Relaxed structures: CdZnTe2

In CdZnTe2, every Zn atom was replaced by Mg or Hg. Each began in the structure of CdZnTe2, and the atoms and the lattice relaxed within its symmetry.

CdMgTe2 (P3m1), relaxed in LDA (CP2K):
{"group": "P3m1", "cell": {"a": 4.547, "c": 7.454}, "sites": [["Cd", "1c", "2/3", "1/3", 0.0007], ["Mg", "1a", 0, 0, 0.4997], ["Te", "1a", 0, 0, 0.8728], ["Te", "1c", "2/3", "1/3", 0.3767]]}
